Relaxed structures from a DFT study of interstitial P in HfO2 (Pca21)

They can include metastable forms and reference structures, such as a clean host or a free molecule. Learned potentials proposed many of the starting structures, and made any amorphous part.

A periodic cell (Hf64O128P, atomic moments summing to 0.7 μB), relaxed in r2SCAN:
193
Lattice="0 10.0601 10.1175 0 10.0601 -10.1175 -10.4923 10.0601 0" pbc="T T T"
O -1.198 10.255 -8.948
O -3.845 14.894 -8.86
O -6.455 15.296 -8.86
O -7.173 17.974 -8.304
O -1.982 12.954 -8.203
Hf -0.17 8.916 -7.618
Hf -2.817 11.224 -7.594
Hf -5.424 13.924 -7.594
Hf -8.044 16.275 -7.595
O -1.387 10.282 -6.365
O -4.079 14.918 -6.311
O -6.676 15.282 -6.337
O -9.234 19.883 -6.348
O -1.539 15.372 -6.198
O -0.703 7.905 -5.807
O -3.331 12.226 -5.767
O -5.951 12.918 -5.801
O -8.573 17.247 -5.771
O -3.382 17.308 -5.8
O -5.969 17.948 -5.795
O -0.763 13.01 -5.521
O -8.433 22.185 -5.523
Hf -2.431 8.901 -5.067
Hf -5.073 11.243 -5.073
Hf -7.701 13.922 -5.078
Hf -10.327 16.272 -5.067
Hf -5.102 16.282 -5.051
Hf -10.283 21.311 -5.074
Hf -7.703 18.929 -5.047
Hf -2.547 13.905 -4.945
O -1.203 5.219 -3.785
O -3.831 9.87 -3.809
O -6.437 10.222 -3.829
O -1.205 10.265 -3.823
O -9.084 14.889 -3.805
O -3.879 14.929 -3.76
O -6.473 15.28 -3.801
O -9.101 19.921 -3.81
O -3.831 19.943 -3.806
O -6.459 20.31 -3.803
O -9.07 24.958 -3.788
O -1.225 15.29 -3.746
O -1.915 7.89 -3.262
O -4.543 12.243 -3.266
O -7.138 12.899 -3.313
O -9.796 17.263 -3.273
O -7.169 17.94 -3.256
O -1.926 17.917 -3.301
O -4.545 17.279 -3.249
O -9.821 22.275 -3.203
O -7.151 23.015 -3.188
O -1.985 12.962 -3.136
Hf -0.163 3.827 -2.552
Hf -8.006 11.209 -2.624
Hf -8.052 21.307 -2.556
Hf -2.767 6.191 -2.515
Hf -5.401 8.877 -2.541
Hf -0.17 8.889 -2.534
Hf -2.799 11.222 -2.522
Hf -5.446 13.918 -2.521
Hf -0.18 13.918 -2.516
Hf -8.064 16.26 -2.527
Hf -2.805 16.26 -2.514
Hf -5.426 18.951 -2.527
O -4.021 9.86 -1.281
O -6.623 10.24 -1.294
O -1.408 10.249 -1.287
O -9.308 14.871 -1.262
O -4.048 14.894 -1.258
O -6.681 15.279 -1.271
O -9.283 19.95 -1.292
O -4.057 19.943 -1.273
O -6.67 20.32 -1.284
O -9.28 24.96 -1.269
O -1.399 5.166 -1.23
O -1.416 15.296 -1.244
O -0.765 2.7 -0.877
O -8.54 12.168 -0.928
O -8.602 17.307 -0.779
O -3.317 7.194 -0.717
O -5.937 7.881 -0.729
O -0.707 7.887 -0.715
O -3.329 12.217 -0.703
O -5.955 12.913 -0.725
O -0.696 12.937 -0.695
O -3.327 17.256 -0.729
O -5.953 17.947 -0.728
O -0.685 17.964 -0.739
O -8.559 22.299 -0.723
O -3.322 22.294 -0.711
O -5.933 22.996 -0.703
O -8.531 27.278 -0.688
Hf -10.356 10.915 -0.326
Hf -2.425 3.844 0.036
Hf -5.065 6.185 -0.014
Hf -7.661 8.869 -0.022
Hf -2.441 8.888 -0.006
Hf -5.071 11.226 -0.018
Hf -7.706 13.886 0.001
Hf -2.448 13.918 0.001
Hf -5.083 16.251 0.005
Hf -2.483 18.92 -0.01
Hf -7.703 18.962 -0.033
Hf -10.31 21.305 -0.018
Hf -5.082 21.304 -0.006
Hf -7.696 23.981 -0.001
Hf -10.311 26.333 -0.005
Hf -10.288 16.273 0.053
P -9.966 12.789 1.066
O -3.839 9.875 1.248
O -9.091 9.964 1.189
O -1.213 10.274 1.232
O -8.846 15.208 1.176
O -3.836 19.929 1.249
O -9.072 19.954 1.227
O -6.453 20.32 1.244
O -1.254 5.317 1.343
O -6.449 10.243 1.259
O -3.786 14.918 1.268
O -6.355 15.228 1.266
O -1.189 15.296 1.27
O -9.072 24.976 1.259
O -4.56 7.204 1.784
O -1.954 7.94 1.839
O -4.56 12.235 1.795
O -7.218 12.897 1.834
O -1.924 12.933 1.813
O -9.795 17.329 1.843
O -4.524 17.28 1.792
O -7.143 17.967 1.772
O -1.913 17.967 1.796
O -9.784 22.303 1.796
O -4.555 22.283 1.816
O -7.167 22.993 1.8
O -9.778 27.36 1.796
Hf -2.847 6.249 2.524
Hf -5.406 8.885 2.521
Hf -0.182 8.923 2.515
Hf -2.804 11.249 2.505
Hf -5.396 13.917 2.543
Hf -0.167 13.924 2.519
Hf -2.782 16.278 2.527
Hf -5.408 18.96 2.507
Hf -8.038 21.301 2.506
Hf -7.965 11.171 2.599
O -9.807 12.254 2.628
Hf -7.982 16.335 2.572
Hf -0.379 4.019 2.851
O -9.276 19.948 3.74
O -4.039 9.889 3.778
O -6.621 10.235 3.798
O -1.426 10.271 3.759
O -9.303 14.946 3.813
O -4.035 14.92 3.786
O -6.655 15.271 3.8
O -1.415 15.296 3.794
O -4.027 19.936 3.779
O -6.65 20.312 3.768
O -9.294 24.973 3.78
O -3.335 12.246 4.32
O -5.933 12.922 4.346
O -0.705 12.932 4.318
O -3.325 17.28 4.339
O -5.957 17.927 4.294
O -8.572 22.298 4.311
O -0.701 7.925 4.365
O -8.591 17.283 4.381
Hf -2.471 8.911 5.022
Hf -2.446 13.923 5.043
Hf -7.681 18.952 5.037
Hf -10.325 21.296 5.013
Hf -5.067 11.239 5.061
Hf -7.673 13.915 5.102
Hf -10.33 16.309 5.116
Hf -5.058 16.271 5.061
O -9.1 19.906 6.236
O -1.223 10.25 6.266
O -3.817 14.905 6.32
O -6.436 15.279 6.325
O -1.925 12.91 6.812
O -9.789 22.26 6.811
O -4.547 12.235 6.869
O -9.776 17.223 6.894
O -4.525 17.248 6.876
O -7.154 17.939 6.855
Hf -0.208 8.828 7.47
Hf -2.813 11.261 7.564
Hf -5.398 13.925 7.601
Hf -8.013 16.251 7.6
O -1.476 10.135 8.727
O -9.179 19.743 8.694
O -6.635 15.279 8.848
O -4.008 14.891 8.856

A periodic cell (Hf64O128P, charge +2, atomic moments summing to 0.7 μB), relaxed in r2SCAN:
193
Lattice="0 10.0601 10.1175 0 10.0601 -10.1175 -10.4923 10.0601 0" pbc="T T T"
O -1.308 10.271 -8.882
O -3.87 14.902 -8.853
O -6.481 15.296 -8.847
O -9.325 19.934 -8.832
O -1.953 12.954 -8.283
O -7.191 17.973 -8.274
Hf -0.352 8.779 -7.57
Hf -2.828 11.239 -7.582
Hf -5.444 13.915 -7.58
Hf -8.06 16.247 -7.569
P -9.171 21.058 -7.642
O -1.46 10.205 -6.321
O -4.033 14.878 -6.327
O -6.678 15.246 -6.328
O -9.277 19.744 -6.322
O -6.484 20.167 -6.136
O -0.77 7.834 -5.781
O -5.959 12.912 -5.766
O -0.685 12.902 -5.801
O -3.329 17.241 -5.772
O -5.959 17.841 -5.786
O -3.33 12.217 -5.745
O -8.572 17.208 -5.732
O -8.467 22.258 -5.687
Hf -7.706 13.904 -5.051
Hf -10.331 16.241 -5.051
Hf -10.306 21.282 -5.057
Hf -2.49 8.895 -5.024
Hf -5.094 11.234 -5.041
Hf -2.447 13.893 -5.05
Hf -5.066 16.205 -5.039
Hf -7.678 18.866 -4.996
O -1.226 5.222 -3.791
O -3.849 9.875 -3.773
O -6.467 10.248 -3.767
O -1.208 10.251 -3.801
O -9.098 14.89 -3.797
O -3.829 14.877 -3.79
O -6.466 15.26 -3.797
O -1.204 15.26 -3.799
O -9.067 19.928 -3.806
O -3.798 19.921 -3.751
O -9.082 24.965 -3.784
O -6.432 20.294 -3.705
O -9.802 17.27 -3.253
O -9.793 22.296 -3.257
O -1.935 7.898 -3.229
O -4.557 12.222 -3.211
O -7.179 12.914 -3.234
O -1.923 12.913 -3.235
O -4.549 17.25 -3.238
O -7.161 17.929 -3.217
O -1.907 17.924 -3.25
O -7.15 22.982 -3.242
Hf -0.191 3.868 -2.541
Hf -2.804 6.215 -2.508
Hf -5.439 8.894 -2.512
Hf -0.184 8.894 -2.521
Hf -8.055 11.237 -2.517
Hf -2.803 11.236 -2.518
Hf -5.433 13.909 -2.515
Hf -0.175 13.912 -2.517
Hf -8.071 16.258 -2.53
Hf -2.8 16.251 -2.535
Hf -5.42 18.924 -2.471
Hf -8.044 21.292 -2.519
O -1.43 5.23 -1.26
O -4.049 9.865 -1.255
O -1.432 10.264 -1.261
O -9.314 14.923 -1.28
O -4.041 14.897 -1.264
O -6.671 15.292 -1.29
O -1.419 15.29 -1.267
O -9.3 19.942 -1.268
O -9.296 24.978 -1.261
O -6.669 10.263 -1.216
O -4.051 19.948 -1.246
O -6.686 20.316 -1.223
O -0.767 2.866 -0.763
O -3.355 7.212 -0.703
O -5.987 7.902 -0.683
O -0.73 7.914 -0.709
O -3.363 12.233 -0.675
O -8.633 12.254 -0.738
O -5.991 12.927 -0.686
O -0.731 12.926 -0.707
O -8.594 17.271 -0.717
O -3.349 17.282 -0.745
O -5.975 17.973 -0.687
O -0.725 17.962 -0.699
O -8.6 22.309 -0.723
O -3.339 22.289 -0.692
O -5.965 22.992 -0.701
O -8.588 27.339 -0.69
Hf -10.431 11.224 -0.151
Hf -7.755 13.963 -0.056
Hf -2.49 3.87 0.014
Hf -5.087 6.187 0.001
Hf -7.677 8.863 0.041
Hf -2.465 8.901 0.02
Hf -5.081 11.226 -0.029
Hf -2.449 13.924 -0.011
Hf -10.347 16.289 -0.005
Hf -5.076 16.305 -0.036
Hf -7.733 18.962 0.029
Hf -2.504 18.97 -0.014
Hf -10.336 21.296 0.007
Hf -5.11 21.298 0.028
Hf -7.72 23.978 0.017
Hf -10.343 26.326 0.009
O -9.153 14.926 1.242
O -6.493 15.455 1.22
O -1.257 5.255 1.263
O -3.838 9.923 1.286
O -6.413 10.238 1.325
O -1.227 10.262 1.27
O -3.858 14.915 1.252
O -1.24 15.275 1.266
O -9.109 19.948 1.267
O -3.882 19.916 1.277
O -6.487 20.325 1.29
O -9.103 24.965 1.266
O -9.91 12.245 1.653
O -4.542 7.179 1.803
O -1.946 7.904 1.83
O -2.012 12.926 1.83
O -7.242 13.262 1.797
O -4.568 17.25 1.832
O -9.81 17.275 1.813
O -1.99 17.924 1.779
O -9.821 22.298 1.818
O -4.564 22.289 1.828
O -7.19 22.983 1.818
O -9.819 27.308 1.838
O -4.808 12.222 1.943
O -7.213 17.996 1.86
Hf -0.232 3.937 2.533
Hf -2.807 6.2 2.537
Hf -0.186 8.903 2.529
Hf -0.199 13.911 2.539
Hf -5.386 14.184 2.469
Hf -8.075 16.286 2.522
Hf -5.445 18.951 2.547
Hf -8.06 21.296 2.548
Hf -5.377 8.79 2.586
Hf -2.803 11.225 2.577
Hf -2.814 16.262 2.558
Hf -6.857 11.664 2.815
O -1.409 5.213 3.789
O -3.987 9.829 3.831
O -1.416 10.256 3.792
O -9.288 14.894 3.796
O -4.041 14.923 3.814
O -6.644 15.288 3.791
O -1.435 15.268 3.797
O -9.298 19.926 3.801
O -4.068 19.938 3.809
O -6.682 20.316 3.817
O -9.306 24.946 3.787
O -0.704 7.885 4.342
O -5.961 12.844 4.265
O -0.723 12.914 4.345
O -3.352 17.271 4.35
O -3.333 12.218 4.387
O -8.579 17.251 4.355
O -5.964 17.961 4.372
O -8.59 22.287 4.356
Hf -2.425 8.857 5.065
Hf -2.455 13.919 5.079
Hf -7.721 13.951 5.103
Hf -10.321 16.267 5.071
Hf -5.083 16.299 5.1
Hf -7.713 18.95 5.071
Hf -10.329 21.291 5.072
Hf -4.963 11.165 5.207
O -1.204 10.232 6.323
O -3.844 14.91 6.336
O -6.467 15.28 6.329
O -9.085 19.929 6.337
O -4.529 12.245 6.913
O -1.925 12.92 6.863
O -9.788 17.252 6.877
O -4.557 17.273 6.894
O -7.174 17.949 6.893
O -9.809 22.282 6.89
Hf -0.174 8.86 7.585
Hf -2.79 11.261 7.619
Hf -5.437 13.932 7.617
Hf -8.051 16.273 7.612
O -1.431 10.238 8.823
O -4.046 14.903 8.861
O -6.667 15.289 8.859
O -9.286 19.915 8.869

A periodic cell (Hf64O128P, charge +4, atomic moments summing to 0.7 μB), relaxed in r2SCAN:
193
Lattice="0 10.0601 10.1175 0 10.0601 -10.1175 -10.4923 10.0601 0" pbc="T T T"
O -3.837 14.93 -8.866
O -1.248 10.239 -8.832
O -6.452 15.317 -8.85
O -9.152 19.848 -8.79
O -1.929 12.916 -8.301
O -7.151 18.024 -8.298
Hf -0.215 8.846 -7.559
Hf -2.817 11.236 -7.558
Hf -5.419 13.928 -7.582
Hf -8.036 16.267 -7.576
O -1.439 10.234 -6.305
O -4.027 14.91 -6.328
O -6.652 15.289 -6.327
O -9.34 19.931 -6.274
O -0.722 7.866 -5.762
O -5.943 12.936 -5.75
O -0.73 12.916 -5.777
O -8.57 17.27 -5.774
O -3.329 17.282 -5.788
O -5.94 17.95 -5.783
O -8.622 22.315 -5.788
O -3.345 12.227 -5.746
Hf -7.69 13.927 -5.056
Hf -2.448 13.912 -5.058
Hf -5.061 16.271 -5.074
Hf -2.465 8.869 -5.047
Hf -5.077 11.243 -5.034
Hf -10.31 16.259 -5.049
Hf -7.709 18.942 -5.027
Hf -10.362 21.31 -5.013
O -1.2 5.229 -3.781
O -3.842 9.868 -3.791
O -1.222 10.246 -3.784
O -9.07 14.905 -3.777
O -3.851 14.888 -3.799
O -6.451 15.299 -3.818
O -1.226 15.278 -3.782
O -9.08 19.944 -3.779
O -3.83 19.935 -3.779
O -6.448 20.306 -3.803
O -9.085 24.955 -3.79
O -6.463 10.253 -3.702
O -1.897 12.909 -3.263
O -7.146 22.969 -3.282
O -1.913 7.893 -3.228
O -4.531 12.23 -3.199
O -7.126 12.935 -3.214
O -9.765 17.277 -3.244
O -4.529 17.258 -3.25
O -1.909 17.948 -3.223
O -7.149 17.955 -3.248
O -9.785 22.294 -3.232
Hf -8.083 11.237 -2.677
Hf -2.748 11.217 -2.576
Hf -5.367 13.974 -2.629
Hf -8.044 16.303 -2.551
Hf -0.187 3.869 -2.521
Hf -2.773 6.197 -2.517
Hf -5.372 8.818 -2.54
Hf -0.154 8.906 -2.529
Hf -0.16 13.916 -2.509
Hf -2.792 16.265 -2.528
Hf -5.401 18.955 -2.518
Hf -8.027 21.3 -2.509
O -3.975 9.837 -1.274
O -1.39 10.263 -1.255
O -9.299 14.938 -1.25
O -4.048 14.851 -1.254
O -6.596 15.248 -1.307
O -1.401 15.304 -1.256
O -4.036 19.935 -1.251
O -6.647 20.306 -1.259
O -9.269 24.978 -1.262
O -1.412 5.213 -1.249
O -9.264 19.918 -1.249
O -6.83 10.505 -1.07
O -3.239 12.283 -0.76
O -0.651 2.85 -0.705
O -3.333 7.215 -0.719
O -0.672 7.89 -0.728
O -5.967 8.002 -0.699
O -8.442 12.372 -0.703
O -0.674 12.943 -0.697
O -8.53 17.21 -0.674
O -3.314 17.243 -0.718
O -5.94 17.939 -0.713
O -0.691 17.972 -0.685
O -8.557 22.302 -0.716
O -3.321 22.303 -0.716
O -5.947 22.994 -0.72
O -8.588 27.33 -0.73
O -6.061 12.661 -0.435
Hf -2.457 3.855 0.02
Hf -5.07 6.224 0.002
Hf -2.366 8.839 0.013
Hf -2.387 13.974 0.026
Hf -7.78 14.272 0.004
Hf -10.35 16.298 0.045
Hf -5.027 16.294 0.012
Hf -2.473 18.949 0.013
Hf -7.684 18.952 0.018
Hf -10.289 21.302 0.023
Hf -5.074 21.305 0.017
Hf -7.687 23.988 0.012
Hf -10.327 26.319 0.013
Hf -7.776 8.793 0.052
Hf -10.425 11.198 0.064
Hf -4.626 11.189 0.082
P -7.22 11.653 0.163
O -6.364 10.461 1.215
O -1.204 5.206 1.279
O -3.716 9.872 1.321
O -1.16 10.248 1.293
O -3.809 14.915 1.273
O -9.091 14.959 1.321
O -6.454 15.249 1.265
O -1.192 15.288 1.277
O -9.046 19.943 1.278
O -3.839 19.932 1.281
O -6.445 20.313 1.285
O -9.068 24.972 1.27
O -7.281 12.762 1.531
O -4.532 7.23 1.815
O -1.875 7.857 1.791
O -9.836 12.213 1.826
O -4.429 12.275 1.841
O -1.875 12.924 1.811
O -9.774 17.287 1.827
O -4.537 17.259 1.82
O -1.925 17.937 1.817
O -7.15 17.951 1.835
O -9.756 22.297 1.838
O -4.539 22.304 1.821
O -7.155 22.998 1.825
O -9.771 27.315 1.817
Hf -2.784 6.201 2.537
Hf -0.143 13.918 2.541
Hf -5.408 18.955 2.547
Hf -0.196 3.852 2.565
Hf -5.38 8.863 2.606
Hf -0.146 8.897 2.554
Hf -2.701 11.276 2.633
Hf -5.352 13.939 2.551
Hf -8.05 16.329 2.61
Hf -2.78 16.267 2.553
Hf -8.02 21.301 2.552
Hf -8.189 11.156 2.655
O -1.417 5.218 3.803
O -4.042 9.903 3.816
O -6.703 10.206 3.764
O -1.392 10.235 3.84
O -9.291 14.909 3.814
O -4.038 14.88 3.791
O -6.65 15.256 3.779
O -1.402 15.272 3.806
O -9.267 19.935 3.803
O -4.05 19.934 3.812
O -6.647 20.315 3.841
O -9.259 24.966 3.801
O -6.005 12.862 4.215
O -0.706 12.901 4.334
O -3.339 17.247 4.347
O -0.703 7.885 4.357
O -3.319 12.246 4.387
O -8.576 17.266 4.38
O -5.959 17.936 4.359
O -8.559 22.28 4.396
Hf -2.442 8.875 5.102
Hf -5.079 11.247 5.08
Hf -7.702 13.926 5.07
Hf -2.429 13.925 5.089
Hf -10.342 16.264 5.089
Hf -5.077 16.252 5.055
Hf -7.68 18.941 5.075
Hf -10.327 21.285 5.06
O -3.824 14.918 6.319
O -6.46 15.277 6.313
O -9.093 19.91 6.308
O -1.2 10.255 6.357
O -4.534 12.251 6.86
O -1.899 12.93 6.889
O -9.787 17.266 6.892
O -4.534 17.26 6.863
O -7.149 17.96 6.906
O -9.77 22.309 6.883
Hf -0.174 8.889 7.625
Hf -2.797 11.24 7.601
Hf -5.412 13.925 7.605
Hf -8.046 16.247 7.575
O -1.437 10.25 8.883
O -4.036 14.922 8.853
O -6.649 15.319 8.855
O -9.299 20.044 8.863

A periodic cell (Hf32O64P, charge -3), relaxed in r2SCAN:
97
Lattice="10.4923 0 0 5.2462 -10.0601 0 5.2462 0 -10.1175" pbc="T T T"
Hf 18.454 -6.332 -10.085
Hf 8.311 -1.35 -10.092
Hf 10.887 -3.671 -9.758
O 10.353 -1.625 -9.597
O 19.809 -9.89 -8.909
O 17.133 -5.242 -8.886
O 9.315 -4.881 -8.934
O 14.522 -4.862 -8.864
O 6.675 -0.244 -8.917
O 12.018 -0.043 -8.88
O 14.464 -9.719 -8.818
O 11.984 -5.224 -8.774
O 16.487 -7.841 -8.387
O 11.21 -7.905 -8.325
O 8.612 -7.213 -8.261
O 13.804 -7.189 -8.301
O 5.891 -2.926 -8.284
O 13.765 -2.166 -8.332
O 8.464 -2.17 -8.152
O 11.192 -3.019 -7.799
Hf 5.103 -1.18 -7.663
Hf 12.935 -8.925 -7.631
Hf 18.209 -8.858 -7.571
Hf 10.356 -6.199 -7.616
Hf 15.556 -6.238 -7.635
Hf 7.679 -3.921 -7.624
Hf 10.279 -1.176 -7.597
Hf 13.042 -3.866 -7.477
O 9.117 -9.854 -6.402
O 9.096 -4.856 -6.37
O 6.443 -0.217 -6.38
O 11.677 -0.175 -6.379
O 14.286 -9.923 -6.324
O 6.471 -5.275 -6.339
O 11.742 -5.286 -6.302
O 14.368 -4.891 -6.331
O 15.036 -7.252 -5.863
O 7.19 -2.929 -5.862
O 4.526 -2.199 -5.898
O 7.161 -7.899 -5.759
O 12.407 -7.901 -5.815
O 9.777 -7.177 -5.786
O 12.486 -2.942 -5.657
O 9.787 -2.167 -5.686
Hf 13.265 -1.156 -5.151
Hf 10.684 -8.854 -5.137
Hf 8.028 -6.19 -5.05
Hf 5.422 -3.863 -5.099
Hf 10.681 -3.88 -5.096
Hf 8.015 -1.271 -5.058
Hf 15.87 -8.896 -5.048
Hf 13.304 -6.223 -5.049
O 9.228 -9.765 -3.908
O 14.57 -4.894 -3.87
O 11.881 -0.171 -3.868
O 6.678 -0.111 -3.902
O 14.529 -9.931 -3.818
O 11.878 -5.291 -3.808
O 6.645 -5.189 -3.779
O 9.261 -4.831 -3.826
O 6.086 -2.68 -3.567
O 3.248 -2.064 -3.47
O 13.867 -7.336 -3.399
O 11.167 -7.898 -3.276
O 8.527 -7.184 -3.251
O 11.141 -2.868 -3.283
O 5.929 -7.885 -3.249
O 8.545 -2.18 -3.2
Hf 5.058 -1.076 -2.753
Hf 7.667 -8.913 -2.559
Hf 12.945 -8.903 -2.591
Hf 10.327 -1.185 -2.556
Hf 10.286 -6.21 -2.544
Hf 7.619 -3.85 -2.501
Hf 12.849 -3.848 -2.488
Hf 5.023 -6.188 -2.448
O 13.838 -5.435 -1.558
P 4.34 -3.007 -1.447
O 6.468 -0.253 -1.366
O 1.194 -0.165 -1.37
O 9.128 -9.936 -1.326
O 14.317 -9.854 -1.31
O 11.47 -5.151 -1.271
O 8.974 -4.873 -1.293
O 6.412 -5.265 -1.193
O 12.365 -7.944 -0.798
O 7.189 -7.927 -0.739
O 4.56 -7.288 -0.658
O 9.77 -7.254 -0.727
O 12.246 -2.824 -0.671
O 9.755 -2.122 -0.732
O 7.274 -2.889 -0.647
Hf 5.462 -8.96 -0.039
Hf 10.65 -8.992 -0.034
Hf 8.018 -6.234 -0.014
Hf 10.574 -3.823 -0.007
Hf 8.026 -1.11 -0.04

A periodic cell (Hf32O64P, charge -1), relaxed in r2SCAN:
97
Lattice="10.4923 0 0 5.2462 -10.0601 0 5.2462 0 -10.1175" pbc="T T T"
Hf 18.478 -6.201 -10.082
Hf 15.848 -3.875 -10.102
Hf 13.178 -6.316 -10.028
O 12.126 -8.042 -9.254
O 19.626 -9.928 -8.951
O 14.489 -9.873 -8.869
O 9.149 -4.683 -8.854
O 6.545 -0.381 -8.878
O 11.827 -0.217 -8.884
O 11.834 -5.201 -8.813
O 17.074 -5.207 -8.842
O 14.466 -4.835 -8.835
O 16.4 -7.913 -8.309
O 5.871 -2.9 -8.252
O 11.166 -2.899 -8.252
O 13.786 -2.166 -8.289
O 8.541 -2.122 -8.251
O 8.433 -7.057 -8.219
O 13.858 -7.112 -8.062
P 10.914 -7.99 -8.01
Hf 18.158 -8.858 -7.63
Hf 15.578 -6.178 -7.551
Hf 12.974 -3.855 -7.552
Hf 7.596 -3.793 -7.571
Hf 10.328 -1.195 -7.588
Hf 5.069 -1.13 -7.601
Hf 13.068 -8.939 -7.509
Hf 10.229 -5.779 -7.494
O 9.124 -9.841 -6.383
O 11.766 -0.209 -6.383
O 14.412 -9.918 -6.319
O 6.455 -5.206 -6.277
O 14.342 -4.818 -6.269
O 6.554 -0.277 -6.29
O 11.711 -5.149 -6.249
O 9.019 -4.719 -6.234
O 7.195 -7.91 -5.814
O 9.82 -7.125 -5.784
O 4.564 -2.165 -5.767
O 15.093 -7.192 -5.737
O 7.158 -2.868 -5.726
O 12.435 -2.842 -5.742
O 9.829 -2.157 -5.73
O 12.564 -7.98 -5.557
Hf 15.927 -8.925 -5.122
Hf 10.721 -8.845 -5.112
Hf 8.049 -6.217 -5.053
Hf 13.332 -1.163 -5.093
Hf 13.375 -6.22 -4.964
Hf 5.416 -3.859 -4.996
Hf 10.7 -3.806 -4.952
Hf 8.047 -1.193 -5.036
O 9.315 -9.882 -3.859
O 11.904 -0.237 -3.851
O 14.529 -9.887 -3.821
O 6.657 -0.201 -3.788
O 6.727 -5.242 -3.735
O 11.963 -5.218 -3.74
O 9.328 -4.854 -3.75
O 14.608 -4.886 -3.726
O 5.929 -7.939 -3.434
O 8.663 -7.254 -3.377
O 3.336 -2.19 -3.253
O 11.194 -7.885 -3.225
O 13.876 -7.205 -3.152
O 11.223 -2.872 -3.178
O 5.96 -2.846 -3.217
O 8.59 -2.203 -3.237
Hf 7.688 -8.868 -2.644
Hf 12.92 -8.874 -2.567
Hf 5.063 -1.155 -2.559
Hf 10.31 -1.183 -2.556
Hf 10.293 -6.213 -2.494
Hf 7.698 -3.879 -2.48
Hf 12.994 -3.885 -2.474
Hf 5.229 -6.344 -2.403
O 7.005 -7.478 -1.357
O 14.272 -9.923 -1.342
O 9.031 -9.834 -1.296
O 1.231 -0.158 -1.321
O 6.422 -0.187 -1.281
O 11.663 -5.227 -1.233
O 6.39 -5.091 -1.212
O 3.817 -4.881 -1.213
O 9.038 -4.876 -1.236
O 12.366 -7.893 -0.708
O 9.683 -7.236 -0.658
O 1.905 -2.873 -0.671
O 7.13 -2.846 -0.693
O 9.773 -2.163 -0.717
O 4.507 -2.139 -0.724
O 4.486 -7.252 -0.641
Hf 5.289 -9.017 -0.09
Hf 10.635 -8.909 -0.013
Hf 5.367 -3.806 -0.003
Hf 2.746 -1.158 -0.005
Hf 7.982 -1.178 -0.018

A periodic cell (Hf32O64P, charge +1), relaxed in r2SCAN:
97
Lattice="10.4923 0 0 5.2462 -10.0601 0 5.2462 0 -10.1175" pbc="T T T"
Hf 10.686 -8.863 -10.114
Hf 18.467 -6.247 -10.061
Hf 15.916 -3.845 -10.097
Hf 8.014 -1.105 -10.069
O 9.974 -2.089 -9.958
Hf 10.627 -4.196 -9.819
O 19.769 -9.871 -8.899
O 14.494 -9.808 -8.889
O 6.642 -0.181 -8.883
O 11.887 -0.207 -8.927
O 11.948 -5.34 -8.773
O 17.121 -5.217 -8.829
O 14.537 -4.84 -8.845
O 9.184 -4.926 -8.714
O 16.458 -7.881 -8.358
O 8.584 -7.246 -8.263
O 13.852 -7.193 -8.296
O 5.923 -2.863 -8.294
O 13.794 -2.171 -8.346
O 11.182 -7.935 -8.233
O 11.203 -3.052 -8.072
O 8.443 -2.072 -8.081
Hf 10.307 -1.249 -7.677
Hf 12.988 -8.885 -7.608
Hf 18.159 -8.904 -7.602
Hf 15.579 -6.215 -7.578
Hf 5.079 -1.159 -7.599
Hf 10.316 -6.267 -7.476
Hf 7.663 -3.853 -7.518
Hf 12.996 -3.863 -7.528
O 9.099 -9.858 -6.403
O 14.373 -9.856 -6.354
O 6.493 -0.18 -6.391
O 11.705 -0.209 -6.381
O 6.448 -5.209 -6.292
O 11.726 -5.237 -6.267
O 9.07 -4.833 -6.259
O 14.36 -4.829 -6.277
O 7.163 -7.887 -5.789
O 12.436 -7.843 -5.802
O 15.045 -7.193 -5.768
O 9.846 -2.151 -5.759
O 4.568 -2.106 -5.764
O 9.768 -7.16 -5.717
O 7.168 -2.868 -5.737
O 12.478 -2.879 -5.714
Hf 10.717 -8.824 -5.182
Hf 15.911 -8.894 -5.088
Hf 8.108 -1.182 -5.125
Hf 13.258 -1.135 -5.104
Hf 8.008 -6.196 -5.022
Hf 13.315 -6.176 -5.028
Hf 5.421 -3.816 -5.037
Hf 10.703 -3.843 -5.049
O 9.165 -9.637 -3.952
O 6.719 -0.073 -3.948
O 14.539 -9.852 -3.817
O 6.666 -5.159 -3.769
O 11.948 -5.193 -3.758
O 9.314 -4.815 -3.772
O 11.885 -0.17 -3.819
O 14.57 -4.773 -3.719
O 11.202 -7.874 -3.284
O 6.078 -2.722 -3.327
O 8.628 -2.158 -3.272
O 3.387 -2.08 -3.286
O 5.957 -7.852 -3.235
O 13.855 -7.156 -3.234
O 8.545 -7.112 -3.176
O 11.252 -2.839 -3.22
Hf 5.121 -0.827 -2.898
Hf 12.991 -8.842 -2.576
Hf 7.787 -3.876 -2.588
Hf 10.349 -1.151 -2.557
Hf 7.675 -8.845 -2.542
Hf 5.09 -6.17 -2.461
Hf 10.358 -6.189 -2.527
Hf 12.992 -3.812 -2.511
O 6.493 -0.106 -1.402
O 9.133 -9.948 -1.349
O 14.375 -9.814 -1.295
P 5.372 -2.519 -1.316
O 1.232 -0.179 -1.281
O 6.541 -5.265 -1.21
O 11.681 -5.178 -1.244
O 3.758 -4.938 -1.177
O 9.089 -4.786 -1.241
O 6.989 -2.684 -0.821
O 7.209 -7.93 -0.667
O 12.424 -7.889 -0.75
O 9.81 -7.204 -0.737
O 2.019 -2.824 -0.684
O 9.759 -2.167 -0.733
O 4.582 -7.168 -0.646
Hf 10.669 -8.905 -0.047
Hf 8.094 -6.218 -0.005
Hf 8.116 -1.063 -0.018
